Relaxed structures from a DFT study of Se on O's site in Y2O3 (Ia-3)

They can include metastable forms and reference structures, such as a clean host or a free molecule. Learned potentials proposed many of the starting structures, and made any amorphous part.

A periodic cell (O95SeY64, charge -1, atomic moments summing to 0.6 μB), relaxed in r2SCAN:
160
Lattice="-10.6087 -10.6087 0 -10.6087 0 -10.6087 0 -10.6087 -10.6087" pbc="T T T"
O -12.081 -11.974 -20.204
O -17.307 -16.905 -19.854
O -14.871 -14.404 -19.843
Y -13.602 -15.907 -18.562
Y -12.956 -10.62 -18.606
Y -15.919 -13.246 -18.231
Y -10.584 -7.989 -18.205
O -9.17 -9.618 -17.553
O -16.782 -19.906 -17.383
O -17.298 -14.782 -17.425
O -11.73 -12.198 -17.362
O -14.554 -11.646 -17.401
O -14.784 -17.422 -17.304
O -19.745 -17.268 -17.023
O -14.436 -14.542 -16.977
O -12.128 -9.309 -17.018
Y -18.251 -18.741 -16.224
Y -10.598 -10.796 -16.119
Y -15.957 -15.963 -15.988
Y -13.251 -18.227 -15.91
Y -10.607 -15.902 -15.913
Y -18.563 -13.61 -15.906
Y -13.302 -12.949 -15.914
Y -15.911 -10.607 -15.903
Y -10.567 -5.389 -15.833
O -14.391 -19.863 -14.864
O -12.104 -14.538 -14.868
O -9.093 -11.983 -14.874
O -17.352 -17.293 -14.819
O -14.412 -9.244 -14.846
Se -9.754 -8.698 -14.732
O -11.631 -17.4 -14.538
O -16.959 -14.442 -14.534
O -14.869 -12.104 -14.528
O -11.977 -11.673 -14.478
O -6.64 -9.578 -14.467
O -14.522 -16.971 -14.429
O -19.823 -14.878 -14.385
O -9.228 -14.862 -14.415
O -11.776 -6.7 -14.36
Y -15.896 -18.581 -13.604
Y -10.607 -13.253 -13.607
Y -18.217 -15.948 -13.25
Y -12.916 -15.923 -13.267
Y -13.57 -10.611 -13.263
Y -8.273 -10.591 -13.254
Y -2.976 -10.615 -13.256
Y -12.963 -5.236 -13.238
Y -10.602 -18.567 -12.923
Y -15.901 -13.288 -12.927
Y -5.318 -13.242 -12.915
Y -10.757 -7.811 -12.566
O -11.971 -20.178 -12.105
O -9.228 -16.958 -12.115
O -14.524 -14.888 -12.09
O -17.275 -11.672 -12.116
O -6.691 -11.626 -12.1
O -11.643 -14.415 -11.985
O -20.152 -12.105 -11.987
O -9.567 -12.079 -11.99
O -12.048 -9.556 -11.995
O -14.883 -9.127 -11.981
O -4.247 -9.118 -11.983
O -6.345 -6.829 -11.959
O -9.241 -6.267 -11.983
O -11.659 -3.766 -11.96
O -12.098 -17.294 -11.656
O -6.817 -14.514 -11.668
O -14.39 -12.005 -11.662
O -17.383 -14.562 -11.649
O -3.827 -11.964 -11.637
O -9.147 -9.209 -11.589
O -12.217 -6.569 -11.486
Y -7.95 -18.22 -10.624
Y -10.59 -15.921 -10.598
Y -5.309 -15.891 -10.629
Y -13.249 -13.626 -10.593
Y -18.541 -12.936 -10.628
Y -7.972 -12.918 -10.6
Y -21.191 -10.6 -10.605
Y -15.893 -10.622 -10.615
Y -10.624 -10.627 -10.574
Y -5.315 -10.589 -10.609
Y -2.638 -8.304 -10.613
Y -7.951 -7.596 -10.569
Y -5.283 -5.325 -10.597
Y -13.278 -2.963 -10.598
Y -13.342 -8.312 -10.53
Y -10.614 -5.225 -10.541
O -9.116 -14.532 -9.567
O -17.398 -9.237 -9.604
O -12.104 -12.011 -9.537
O -6.796 -9.222 -9.546
O -14.464 -6.661 -9.546
O -3.792 -6.7 -9.543
O -9.089 -3.924 -9.543
O -9.574 -17.432 -9.252
O -16.914 -12.154 -9.258
O -14.843 -14.459 -9.216
O -6.356 -12.09 -9.239
O -11.659 -9.11 -9.203
O -1.048 -9.12 -9.246
O -9.576 -6.782 -9.2
O -11.973 -14.9 -9.096
O -9.234 -11.663 -9.094
O -14.54 -9.585 -9.102
O -3.94 -9.566 -9.126
O -6.668 -6.348 -9.087
O -11.994 -4.22 -9.088
O -9.202 -1.076 -9.143
Y -10.592 -13.299 -8.268
Y -5.288 -7.96 -8.277
Y -15.972 -7.884 -8.288
Y -10.592 -2.655 -8.328
Y -18.154 -10.661 -7.996
Y -8.247 -15.956 -7.935
Y -12.919 -10.621 -7.936
Y -7.612 -10.605 -7.947
Y -8.288 -5.308 -7.933
Y -2.962 -5.346 -7.92
Y -10.607 -7.955 -7.595
Y -5.275 -2.695 -7.606
O -14.502 -11.714 -6.796
O -9.223 -9.561 -6.795
O -11.961 -6.333 -6.803
O -6.664 -4.295 -6.784
O -11.629 -12.104 -6.669
O -6.343 -9.113 -6.672
O -1.367 -6.39 -6.721
O -9.55 -3.788 -6.678
O -9.575 -14.443 -6.638
O -4.226 -6.841 -6.647
O -6.77 -1.44 -6.354
O -6.806 -11.964 -6.335
O -12.089 -9.238 -6.337
O -9.105 -6.675 -6.33
O -3.785 -3.961 -6.334
Y -13.226 -12.942 -5.299
Y -10.6 -10.612 -5.3
Y -7.953 -8.303 -5.299
Y -5.281 -5.333 -5.294
Y -7.927 -3.014 -5.297
Y -5.273 -0.062 -5.294
Y -2.595 -7.651 -5.237
O -9.108 -11.987 -4.257
O -6.801 -6.688 -4.268
O -1.465 -3.917 -4.246
O -9.559 -9.118 -3.927
O -6.33 -3.821 -3.922
O -4.217 -1.533 -3.909
O -11.966 -11.651 -3.805
O -6.683 -9.567 -3.809
O -3.952 -6.349 -3.783
Y -10.594 -13.264 -2.989
Y -5.304 -7.963 -2.99
Y -8.291 -10.617 -2.653
Y -7.608 -5.306 -2.656
O -3.957 -4.196 -1.486
O -6.339 -6.785 -1.408
O -9.107 -9.233 -1.063

A periodic cell (O95SeY64, charge +1, atomic moments summing to 0.8 μB), relaxed in r2SCAN:
160
Lattice="-10.6087 -10.6087 0 -10.6087 0 -10.6087 0 -10.6087 -10.6087" pbc="T T T"
O -12.088 -11.982 -20.217
O -14.879 -14.415 -19.848
O -17.292 -16.96 -19.743
Y -13.616 -15.906 -18.564
Y -12.969 -10.628 -18.633
Y -15.927 -13.252 -18.238
Y -10.576 -7.99 -18.239
O -9.163 -9.601 -17.47
O -16.832 -19.794 -17.371
O -17.284 -14.86 -17.413
O -11.733 -12.19 -17.367
O -14.562 -11.652 -17.418
O -14.893 -17.403 -17.29
O -19.617 -17.257 -17.083
O -12.138 -9.313 -17.056
O -14.425 -14.529 -16.974
Y -18.312 -18.781 -16.155
Y -10.637 -10.807 -16.135
Y -13.27 -18.222 -15.914
Y -21.139 -15.953 -15.9
Y -15.885 -15.875 -15.907
Y -10.618 -15.897 -15.912
Y -18.555 -13.607 -15.912
Y -13.305 -12.932 -15.916
O -14.442 -19.85 -14.871
O -17.353 -17.262 -14.897
O -12.11 -14.526 -14.87
O -9.105 -11.916 -14.878
O -14.416 -9.247 -14.864
Se -10.027 -8.509 -14.82
O -11.649 -17.401 -14.546
O -16.951 -14.415 -14.526
O -14.869 -12.104 -14.53
O -11.975 -11.653 -14.488
O -6.765 -9.522 -14.497
O -14.525 -16.959 -14.415
O -19.818 -14.887 -14.413
O -9.229 -14.835 -14.416
O -11.661 -6.809 -14.373
Y -15.911 -18.563 -13.614
Y -10.617 -13.246 -13.607
Y -12.909 -15.912 -13.263
Y -13.576 -10.61 -13.268
Y -2.991 -10.614 -13.263
Y -18.213 -15.923 -13.249
Y -8.283 -10.602 -13.226
Y -12.948 -5.263 -13.221
Y -10.605 -18.566 -12.932
Y -15.9 -13.27 -12.912
Y -5.312 -13.256 -12.918
Y -10.711 -7.833 -12.432
O -11.985 -20.174 -12.121
O -9.226 -16.957 -12.124
O -14.525 -14.881 -12.092
O -17.281 -11.664 -12.11
O -6.705 -11.622 -12.134
O -11.646 -14.405 -11.989
O -20.158 -12.115 -11.992
O -9.567 -12.075 -11.993
O -12.034 -9.573 -11.992
O -14.878 -9.127 -11.986
O -4.267 -9.117 -12.003
O -6.347 -6.81 -11.984
O -9.221 -6.254 -11.976
O -11.663 -3.78 -11.972
O -12.1 -17.289 -11.664
O -6.805 -14.52 -11.655
O -14.393 -11.998 -11.66
O -17.391 -14.55 -11.646
O -3.834 -11.976 -11.65
O -9.125 -9.211 -11.618
O -12.206 -6.578 -11.488
Y -7.956 -18.229 -10.629
Y -15.889 -15.919 -10.599
Y -10.605 -15.921 -10.623
Y -5.317 -15.904 -10.614
Y -13.256 -13.621 -10.597
Y -18.547 -12.926 -10.623
Y -7.968 -12.912 -10.61
Y -15.903 -10.634 -10.629
Y -10.627 -10.648 -10.558
Y -5.316 -10.589 -10.617
Y -2.645 -8.297 -10.628
Y -7.923 -7.58 -10.556
Y -13.278 -2.972 -10.604
Y -13.332 -8.328 -10.543
Y -10.605 -5.207 -10.528
O -9.129 -14.515 -9.592
O -17.39 -9.24 -9.6
O -6.798 -9.223 -9.554
O -14.447 -6.674 -9.552
O -12.106 -12.006 -9.536
O -3.795 -6.694 -9.549
O -9.091 -3.912 -9.531
O -9.568 -17.412 -9.263
O -6.358 -12.096 -9.252
O -1.041 -9.115 -9.259
O -14.846 -14.451 -9.213
O -16.925 -12.139 -9.247
O -11.653 -9.114 -9.211
O -9.577 -6.783 -9.207
O -11.972 -14.896 -9.104
O -9.234 -11.665 -9.099
O -14.534 -9.59 -9.107
O -3.944 -9.564 -9.146
O -6.667 -6.342 -9.089
O -12.003 -4.221 -9.086
O -9.216 -1.047 -9.13
Y -10.612 -13.281 -8.28
Y -15.896 -7.952 -8.344
Y -5.288 -7.961 -8.283
Y -10.596 -2.65 -8.328
Y -8.279 -15.876 -8.014
Y -18.173 -10.648 -8.002
Y -12.916 -10.624 -7.925
Y -7.617 -10.605 -7.949
Y -8.287 -5.301 -7.921
Y -2.958 -5.337 -7.935
Y -10.615 -7.951 -7.594
Y -5.282 -2.686 -7.609
O -14.521 -11.686 -6.783
O -9.232 -9.56 -6.795
O -12.001 -6.339 -6.795
O -6.668 -4.275 -6.773
O -9.568 -14.437 -6.667
O -11.645 -12.111 -6.668
O -6.347 -9.115 -6.677
O -4.218 -6.837 -6.657
O -1.33 -6.399 -6.733
O -9.557 -3.777 -6.671
O -6.806 -11.986 -6.352
O -6.781 -1.401 -6.358
O -12.108 -9.235 -6.331
O -9.12 -6.669 -6.328
O -3.788 -3.955 -6.342
Y -13.238 -12.948 -5.296
Y -10.603 -10.614 -5.297
Y -5.312 -10.613 -5.301
Y -7.956 -8.299 -5.299
Y -2.626 -7.679 -5.297
Y -5.277 -5.324 -5.293
Y -7.933 -2.995 -5.297
Y -5.289 -0.047 -5.303
O -9.112 -11.996 -4.263
O -6.784 -6.684 -4.261
O -1.462 -3.976 -4.262
O -9.562 -9.122 -3.93
O -6.331 -3.816 -3.923
O -4.25 -1.513 -3.921
O -11.983 -11.676 -3.805
O -6.682 -9.564 -3.81
O -3.889 -6.367 -3.805
Y -10.593 -13.271 -2.997
Y -5.3 -7.964 -2.994
Y -8.294 -10.616 -2.659
Y -7.611 -5.303 -2.66
O -3.941 -4.24 -1.499
O -6.339 -6.785 -1.387
O -9.11 -9.233 -1.062
Y -10.597 -10.605 -0.019

A periodic cell (O95SeY64, charge +3, atomic moments summing to 0.8 μB), relaxed in r2SCAN:
160
Lattice="-10.6087 -10.6087 0 -10.6087 0 -10.6087 0 -10.6087 -10.6087" pbc="T T T"
O -12.102 -11.989 -20.2
O -14.872 -14.418 -19.859
O -17.276 -16.95 -19.751
Y -13.608 -15.911 -18.568
Y -12.986 -10.659 -18.64
Y -15.921 -13.252 -18.247
Y -10.605 -7.933 -18.249
O -16.848 -19.759 -17.354
O -17.276 -14.848 -17.409
O -14.56 -11.66 -17.411
O -14.903 -17.397 -17.29
O -11.737 -12.208 -17.346
O -19.581 -17.19 -17.054
O -9.211 -9.497 -17.147
O -14.422 -14.533 -16.977
O -12.18 -9.344 -17.011
Y -18.242 -18.754 -16.105
Y -10.683 -10.905 -16.072
Y -13.272 -18.222 -15.914
Y -15.877 -15.86 -15.899
Y -10.627 -15.905 -15.911
Y -18.537 -13.577 -15.912
Y -13.337 -12.954 -15.896
Se -10.441 -8.139 -15.336
O -14.459 -19.842 -14.857
O -17.35 -17.233 -14.86
O -12.117 -14.525 -14.856
O -9.123 -11.916 -14.866
O -14.437 -9.235 -14.885
O -11.659 -17.401 -14.539
O -19.848 -14.889 -14.455
O -16.96 -14.392 -14.525
O -14.883 -12.094 -14.525
O -11.983 -11.65 -14.457
O -6.818 -9.483 -14.487
O -11.559 -6.965 -14.458
O -14.53 -16.957 -14.41
O -9.235 -14.838 -14.415
Y -15.9 -18.54 -13.583
Y -10.623 -13.281 -13.58
Y -18.219 -15.883 -13.255
Y -12.922 -15.916 -13.254
Y -13.615 -10.608 -13.267
Y -2.989 -10.609 -13.256
Y -8.214 -10.694 -13.211
Y -12.953 -5.257 -13.221
Y -10.611 -18.561 -12.927
Y -5.291 -13.274 -12.924
Y -15.92 -13.248 -12.901
Y -10.653 -7.908 -12.556
O -11.993 -20.169 -12.096
O -9.233 -16.952 -12.104
O -14.541 -14.862 -12.097
O -6.665 -11.656 -12.128
O -17.298 -11.644 -12.085
O -11.997 -9.579 -12.063
O -9.232 -6.306 -12.053
O -11.656 -14.41 -11.975
O -20.179 -12.108 -11.966
O -9.541 -12.106 -11.991
O -14.872 -9.119 -11.993
O -4.27 -9.112 -11.987
O -6.355 -6.777 -11.987
O -11.662 -3.808 -11.99
O -9.092 -9.236 -11.752
O -12.104 -17.288 -11.65
O -6.782 -14.532 -11.655
O -14.417 -11.978 -11.651
O -3.82 -11.988 -11.654
O -17.42 -14.518 -11.64
O -12.135 -6.647 -11.605
Y -10.607 -21.2 -10.618
Y -7.958 -18.225 -10.626
Y -15.913 -15.897 -10.609
Y -10.618 -15.917 -10.617
Y -13.272 -13.603 -10.608
Y -18.56 -12.9 -10.603
Y -7.947 -12.931 -10.602
Y -10.615 -10.656 -10.586
Y -15.921 -10.609 -10.614
Y -5.298 -10.603 -10.609
Y -13.303 -8.329 -10.574
Y -2.656 -8.285 -10.617
Y -7.921 -7.587 -10.589
Y -10.596 -5.243 -10.565
Y -13.27 -2.987 -10.609
O -9.126 -14.517 -9.597
O -12.101 -11.986 -9.57
O -17.415 -9.228 -9.556
O -6.812 -9.231 -9.585
O -14.412 -6.68 -9.575
O -3.82 -6.677 -9.564
O -9.109 -3.907 -9.55
O -9.561 -17.404 -9.228
O -14.875 -14.414 -9.224
O -16.969 -12.082 -9.204
O -6.353 -12.095 -9.249
O -11.636 -9.12 -9.244
O -1.049 -9.111 -9.208
O -9.573 -6.795 -9.241
O -11.987 -14.874 -9.102
O -9.228 -11.65 -9.127
O -14.527 -9.574 -9.121
O -3.944 -9.563 -9.133
O -6.693 -6.339 -9.116
O -11.995 -4.253 -9.118
O -9.252 -0.997 -9.052
Y -15.878 -7.94 -8.351
Y -10.619 -13.243 -8.32
Y -5.329 -7.957 -8.322
Y -10.608 -2.679 -8.331
Y -8.24 -15.844 -8.036
Y -18.197 -10.627 -7.959
Y -7.623 -10.599 -7.956
Y -3.003 -5.292 -7.974
Y -12.915 -10.611 -7.943
Y -8.3 -5.303 -7.937
Y -10.614 -7.953 -7.608
Y -5.299 -2.656 -7.607
O -14.533 -11.659 -6.78
O -9.236 -9.56 -6.796
O -1.378 -6.377 -6.767
O -12.002 -6.344 -6.797
O -6.686 -4.255 -6.783
O -9.546 -14.372 -6.711
O -11.657 -12.114 -6.682
O -6.35 -9.108 -6.69
O -4.292 -6.799 -6.702
O -9.568 -3.777 -6.673
O -6.807 -11.976 -6.364
O -12.111 -9.235 -6.345
O -9.124 -6.667 -6.343
O -3.808 -3.935 -6.347
O -6.802 -1.374 -6.336
Y -10.561 -15.774 -5.422
Y -2.794 -7.653 -5.395
Y -13.255 -12.928 -5.306
Y -10.605 -10.609 -5.301
Y -5.334 -10.615 -5.309
Y -7.963 -8.293 -5.303
Y -5.313 -5.288 -5.3
Y -7.947 -3 -5.3
Y -5.281 -0.038 -5.294
O -6.78 -6.674 -4.259
O -1.483 -3.992 -4.271
O -9.115 -11.993 -4.248
O -9.568 -9.117 -3.928
O -6.343 -3.808 -3.925
O -4.259 -1.502 -3.924
O -11.989 -11.68 -3.806
O -6.687 -9.558 -3.808
O -3.853 -6.373 -3.846
Y -10.597 -13.255 -2.988
Y -5.315 -7.962 -2.995
Y -8.302 -10.602 -2.651
Y -7.62 -5.303 -2.651
O -3.917 -4.266 -1.518
O -6.343 -6.795 -1.387
O -9.12 -9.228 -1.044
Y -5.303 -5.307 -0.012

A periodic cell (O95SeY64, charge +6), relaxed in r2SCAN:
160
Lattice="-10.6087 -10.6087 0 -10.6087 0 -10.6087 0 -10.6087 -10.6087" pbc="T T T"
O -12.139 -12.007 -20.242
O -14.885 -14.403 -19.859
O -17.285 -16.925 -19.721
Y -12.999 -10.717 -18.682
Y -13.622 -15.913 -18.58
Y -15.954 -13.267 -18.268
Y -10.503 -7.91 -18.234
O -17.295 -14.835 -17.401
O -11.807 -12.247 -17.432
O -14.59 -11.623 -17.387
O -16.847 -19.696 -17.34
O -14.872 -17.374 -17.299
O -9.109 -9.488 -17.297
O -19.691 -17.255 -16.96
O -14.434 -14.509 -16.985
Y -9.915 -11.432 -16.841
O -11.858 -9.498 -16.705
Y -18.322 -18.774 -16.086
Y -13.356 -12.95 -15.975
Y -13.265 -18.202 -15.908
Y -15.895 -15.869 -15.906
Y -10.635 -15.86 -15.919
Y -18.585 -13.583 -15.894
Se -11.838 -9.712 -14.992
O -14.458 -19.824 -14.853
O -17.373 -17.232 -14.876
O -9.126 -11.938 -14.892
O -12.093 -14.388 -14.83
O -13.52 -9.309 -14.822
O -11.946 -11.395 -14.682
O -11.559 -6.879 -14.595
O -11.641 -17.334 -14.539
O -16.953 -14.376 -14.532
O -14.817 -12.019 -14.471
O -6.845 -9.479 -14.488
O -14.529 -16.929 -14.415
O -19.848 -14.848 -14.421
O -9.218 -14.83 -14.392
Y -15.901 -18.527 -13.591
Y -10.54 -13.309 -13.577
Y -18.226 -15.885 -13.272
Y -12.915 -5.264 -13.266
Y -12.923 -15.892 -13.241
Y -8.195 -10.709 -13.221
Y -2.981 -10.588 -13.244
Y -13.715 -10.761 -12.963
Y -10.613 -18.54 -12.912
Y -15.953 -13.29 -12.89
Y -5.279 -13.265 -12.92
Y -10.676 -7.843 -12.813
O -11.984 -9.633 -12.185
O -9.236 -16.938 -12.079
O -14.542 -14.858 -12.085
O -17.304 -11.653 -12.084
O -6.668 -11.66 -12.115
O -14.878 -9.176 -12.055
O -9.25 -6.332 -12.129
O -11.973 -20.159 -12.027
O -11.638 -14.381 -11.983
O -9.539 -12.098 -12.006
O -4.263 -9.091 -11.976
O -6.368 -6.77 -11.996
O -11.662 -3.829 -12.015
O -20.181 -12.078 -11.885
O -9.123 -9.203 -11.892
O -3.828 -11.983 -11.664
O -12.101 -6.705 -11.686
O -12.112 -17.27 -11.638
O -17.433 -14.517 -11.639
O -6.792 -14.523 -11.646
O -14.511 -12.056 -11.506
Y -13.3 -3.014 -10.668
Y -7.976 -18.187 -10.593
Y -10.621 -15.896 -10.6
Y -5.315 -15.879 -10.597
Y -13.257 -13.634 -10.562
Y -18.554 -12.939 -10.606
Y -7.952 -12.932 -10.583
Y -15.969 -10.605 -10.58
Y -10.586 -10.613 -10.606
Y -5.303 -10.596 -10.613
Y -0.002 -10.564 -10.561
Y -13.273 -8.303 -10.594
Y -2.663 -8.276 -10.592
Y -7.952 -7.602 -10.642
Y -10.603 -5.311 -10.635
Y -5.313 -5.309 -10.612
O -9.125 -14.518 -9.562
O -12.09 -11.957 -9.606
O -17.386 -9.182 -9.592
O -6.836 -9.22 -9.593
O -14.402 -6.675 -9.609
O -3.842 -6.679 -9.557
O -9.146 -3.92 -9.581
O -11.64 -9.085 -9.279
O -9.559 -6.786 -9.257
O -9.569 -17.4 -9.208
O -14.894 -14.422 -9.207
O -16.998 -12.081 -9.214
O -6.367 -12.08 -9.234
O -14.532 -9.548 -9.162
O -12.044 -4.342 -9.215
O -11.993 -14.858 -9.091
O -9.238 -11.624 -9.134
O -3.951 -9.574 -9.116
O -1.084 -9.145 -9.063
O -6.711 -6.341 -9.124
O -9.361 -0.966 -8.71
Y -10.724 -2.796 -8.453
Y -10.617 -13.23 -8.294
Y -5.339 -7.959 -8.318
Y -15.862 -7.897 -8.344
Y -8.279 -15.853 -7.967
Y -12.921 -10.59 -7.959
Y -7.646 -10.573 -7.977
Y -18.086 -10.536 -8.013
Y -8.286 -5.289 -7.984
Y -3.02 -5.276 -8.001
Y -10.615 -7.918 -7.618
Y -5.305 -2.655 -7.611
O -14.575 -11.643 -6.806
O -9.224 -9.503 -6.791
O -1.36 -6.401 -6.833
O -11.985 -6.284 -6.791
O -6.694 -4.253 -6.775
O -9.566 -14.39 -6.68
O -11.665 -12.068 -6.687
O -6.322 -9.123 -6.656
O -4.294 -6.778 -6.702
O -9.597 -3.531 -6.632
O -12.104 -9.198 -6.364
O -6.826 -11.966 -6.346
O -9.11 -6.586 -6.344
O -3.818 -3.938 -6.337
O -6.921 -1.326 -6.318
Y -2.682 -7.333 -5.388
Y -10.557 -15.852 -5.315
Y -13.258 -12.903 -5.307
Y -5.431 -10.7 -5.344
Y -15.892 -10.609 -5.287
Y -10.605 -10.575 -5.298
Y -7.961 -8.254 -5.298
Y -5.333 -5.293 -5.312
Y -7.852 -3.063 -5.253
O -1.499 -3.951 -4.275
O -9.102 -11.952 -4.213
O -6.797 -6.659 -4.217
O -9.524 -9.084 -3.907
O -6.308 -3.84 -3.902
O -4.272 -1.473 -3.927
O -11.984 -11.64 -3.807
O -6.564 -9.531 -3.78
O -3.906 -6.416 -3.84
Y -10.608 -13.224 -2.974
Y -5.383 -7.864 -2.906
Y -8.294 -10.577 -2.618
Y -7.631 -5.285 -2.611
O -3.926 -4.29 -1.535
O -6.355 -6.787 -1.361
O -9.122 -9.214 -0.995

A periodic cell (O95SeY64, charge +5, atomic moments summing to 0.8 μB), relaxed in r2SCAN:
160
Lattice="-10.6087 -10.6087 0 -10.6087 0 -10.6087 0 -10.6087 -10.6087" pbc="T T T"
O -12.146 -12.001 -20.209
O -14.901 -14.403 -19.841
O -17.302 -16.931 -19.713
Y -13.644 -15.908 -18.564
Y -12.977 -10.699 -18.643
Y -15.967 -13.245 -18.234
Y -10.543 -7.898 -18.231
O -17.308 -14.842 -17.387
O -11.697 -12.163 -17.387
O -14.563 -11.636 -17.409
O -16.874 -19.7 -17.346
O -14.896 -17.372 -17.283
O -9.144 -9.507 -17.337
O -14.432 -14.507 -16.966
O -19.717 -17.265 -16.949
Y -9.683 -11.553 -16.874
O -12.014 -9.406 -16.622
Y -18.353 -18.78 -16.088
Y -13.333 -12.931 -15.986
Y -13.293 -18.2 -15.9
Y -15.911 -15.857 -15.89
Y -10.655 -15.87 -15.913
Y -18.593 -13.567 -15.895
Y -5.336 -10.618 -15.887
Se -11.357 -9.833 -15.084
O -14.512 -19.829 -14.861
O -17.395 -17.24 -14.877
O -14.422 -9.211 -14.888
O -12.09 -14.39 -14.827
O -9.105 -12.008 -14.836
O -11.984 -11.369 -14.621
O -11.576 -6.886 -14.556
O -11.668 -17.332 -14.531
O -16.977 -14.382 -14.523
O -14.816 -12.087 -14.523
O -6.888 -9.49 -14.489
O -14.552 -16.937 -14.393
O -19.872 -14.854 -14.414
O -9.223 -14.872 -14.383
Y -15.937 -18.525 -13.582
Y -10.544 -13.337 -13.555
Y -18.239 -15.87 -13.26
Y -12.935 -5.256 -13.251
Y -12.94 -15.886 -13.235
Y -8.213 -10.722 -13.19
Y -13.752 -10.561 -13.188
Y -3.018 -10.587 -13.239
Y -10.638 -18.539 -12.902
Y -15.93 -13.259 -12.91
Y -5.292 -13.269 -12.891
Y -10.706 -7.838 -12.779
O -12.009 -9.593 -12.153
O -9.254 -16.941 -12.076
O -14.551 -14.847 -12.081
O -6.679 -11.66 -12.09
O -17.307 -11.644 -12.088
O -9.259 -6.325 -12.104
O -12.005 -20.161 -12.028
O -11.651 -14.397 -11.968
O -9.562 -12.107 -11.981
O -14.894 -9.102 -11.994
O -4.289 -9.088 -11.968
O -6.383 -6.766 -11.988
O -11.674 -3.814 -11.989
O -20.199 -12.086 -11.889
O -9.142 -9.209 -11.872
O -12.135 -17.271 -11.632
O -17.433 -14.506 -11.631
O -6.808 -14.525 -11.634
O -14.437 -11.974 -11.639
O -3.836 -11.975 -11.65
O -12.121 -6.683 -11.65
Y -7.972 -18.186 -10.613
Y -10.637 -15.9 -10.585
Y -5.328 -15.894 -10.597
Y -13.279 -13.595 -10.582
Y -18.559 -12.917 -10.602
Y -7.967 -12.935 -10.557
Y -15.912 -10.604 -10.624
Y -10.623 -10.621 -10.593
Y -5.316 -10.594 -10.583
Y -0.015 -10.567 -10.571
Y -13.292 -8.301 -10.576
Y -2.683 -8.278 -10.58
Y -7.962 -7.604 -10.624
Y -10.612 -5.299 -10.621
Y -5.319 -5.296 -10.607
Y -13.317 -3.008 -10.644
O -12.114 -11.961 -9.572
O -17.357 -9.169 -9.632
O -6.843 -9.222 -9.584
O -14.414 -6.667 -9.585
O -9.149 -3.917 -9.57
O -9.142 -14.521 -9.547
O -3.849 -6.674 -9.547
O -11.655 -9.099 -9.255
O -9.578 -17.401 -9.201
O -14.901 -14.407 -9.209
O -16.963 -12.068 -9.225
O -6.379 -12.081 -9.222
O -9.576 -6.788 -9.243
O -12.054 -4.329 -9.183
O -12.009 -14.858 -9.089
O -9.26 -11.628 -9.12
O -14.538 -9.553 -9.13
O -3.952 -9.569 -9.096
O -1.09 -9.139 -9.071
O -6.723 -6.33 -9.117
O -9.302 -0.996 -8.803
Y -10.727 -2.782 -8.455
Y -10.64 -13.236 -8.28
Y -15.866 -7.896 -8.343
Y -5.351 -7.947 -8.298
Y -18.07 -10.509 -8.086
Y -8.295 -15.855 -7.956
Y -8.303 -5.294 -7.974
Y -3.01 -5.303 -7.963
Y -12.945 -10.594 -7.939
Y -7.656 -10.58 -7.942
Y -10.638 -7.926 -7.608
Y -5.319 -2.67 -7.619
O -14.63 -11.641 -6.788
O -9.266 -9.518 -6.782
O -1.401 -6.452 -6.787
O -12.01 -6.292 -6.778
O -6.692 -4.267 -6.769
O -9.59 -14.402 -6.671
O -11.703 -12.081 -6.67
O -6.379 -9.095 -6.671
O -4.284 -6.799 -6.675
O -9.584 -3.525 -6.629
O -6.827 -11.961 -6.341
O -12.141 -9.199 -6.347
O -9.143 -6.585 -6.342
O -3.83 -3.925 -6.349
O -7.076 -1.321 -6.328
Y -10.605 -15.869 -5.311
Y -13.29 -12.906 -5.293
Y -10.64 -10.582 -5.286
Y -5.359 -10.596 -5.311
Y -7.998 -8.268 -5.292
Y -2.755 -7.518 -5.266
Y -5.301 -5.319 -5.304
Y -7.831 -3.139 -5.208
O -1.519 -3.941 -4.261
O -9.147 -11.961 -4.218
O -6.807 -6.669 -4.249
O -9.593 -9.087 -3.901
O -6.288 -3.866 -3.872
O -4.319 -1.471 -3.919
O -12.026 -11.642 -3.792
O -6.699 -9.55 -3.796
O -3.91 -6.343 -3.811
Y -10.629 -13.229 -2.971
Y -5.357 -7.935 -2.992
Y -8.326 -10.582 -2.627
Y -7.612 -5.331 -2.6
O -3.934 -4.272 -1.502
O -6.355 -6.79 -1.368
O -9.149 -9.213 -0.992
